Crystal record: TaNb3W2C3N3 (Cm)

TaNb3W2C3N3 was derived from TaNb3W2N6 (Amm2; itself made from NbN by substitution) by making a 1 + 1 superlattice of N and C (100) planes (on the ordered crystal's own axes).

PBEsol: plane-wave DFT (VASP), gave the structure
PET-OMat-S: machine-learned potential, relaxed for itself

Computing times, on virtual CPUs of a shared server
Method | k-points | One run
PBEsol (VASP) | 11×6×11 | 3.3 min on 8 CPUs
LAK (VASP) | 11×6×11 | 3.9 min on 12 CPUs
PET-OMat-S | n/a | under 1 s on 1 CPU
One run is the wall time to compute the 12-atom cell from scratch, at fixed geometry with those k-points, plus any analysis of its bands, orbitals and charges, which differs between methods.

The density of states is a broadened average over interpolated bands, and can be 20% or more from the value at the Fermi level itself. The formation energy's elemental references include diamond-cubic C.

data_TaNb3W2C3N3
_symmetry_space_group_name_H-M 'Cm'
_symmetry_Int_Tables_number 8
_cell_length_a 15.407
_cell_length_b 2.961
_cell_length_c 5.483
_cell_angle_alpha 90
_cell_angle_beta 90.02
_cell_angle_gamma 90
loop_
_atom_site_label
_atom_site_fract_x
_atom_site_fract_y
_atom_site_fract_z
C1 0.9986 0 0.7458
N1 0.9985 0 0.2557
C2 0.3333 0 0.7499
N2 0.3333 0 0.2503
C3 0.6681 0 0.7547
N3 0.6682 0 0.2435
Nb1 0.8878 0 0.9978
Nb2 0.7784 0 0.5023
Nb3 0.1105 0 0.5039
Ta1 0.5566 0 0.9955
W1 0.4439 0 0.5066
W2 0.2226 0 0.994

Method | Formation energy (eV/atom) | Volume per atom (Å³) | Bulk modulus (GPa) | Density of states within 0.4 eV of E_F (states/eV per atom)
PBEsol | −0.737 | 10.42 | n/a | 0.30
PET-OMat-S | −0.550 | 10.79 | 320 | n/a

It has no band gap in PBEsol, and the states at the Fermi level are mainly Nb d and W d.

At 0 K, PET-OMat-S finds no imaginary vibration in a supercell of 24 atoms.